Relaxed structures: ZnIn2Se4

In ZnIn2Se4, a fraction x of the In atoms was replaced by Ga. Every composition used one cell of 7 atoms with 2 of these sites, and the atoms and the lattice relaxed.

ZnIn2Se4 (I-4), relaxed in LDA (GPAW):
{"group": "I-4", "cell": {"a": 5.591, "c": 11.323}, "sites": [["In", "2b", 0, 0, 0.5], ["In", "2d", 0, 0.5, 0.75], ["Se", "8g", 0.208, 0.2683, 0.1335], ["Zn", "2a", 0, 0, 0]]}

ZnInGaSe4 (I-4), relaxed in LDA (GPAW):
{"group": "I-4", "cell": {"a": 5.468, "c": 11.203}, "sites": [["Ga", "2b", 0, 0, 0.5], ["In", "2d", 0, 0.5, 0.75], ["Se", "8g", 0.2163, 0.7188, 0.3715], ["Zn", "2a", 0, 0, 0]]}
